Relaxed structures: CsScMo2O8

In CsScMo2O8, a fraction x of the Mo atoms was replaced by W. Every composition used one cell of 12 atoms with 2 of these sites, and the atoms and the lattice relaxed.

CsScW2O8 (P-3m1), relaxed in PBE:
{"group": "P-3m1", "cell": {"a": 5.904, "c": 8.431}, "sites": [["Cs", "1b", 0, 0, 0.5], ["O", "2d", "1/3", "2/3", 0.4216], ["O", "6i", 0.1659, 0.3319, 0.1474], ["Sc", "1a", 0, 0, 0], ["W", "2d", "1/3", "2/3", 0.2137]]}
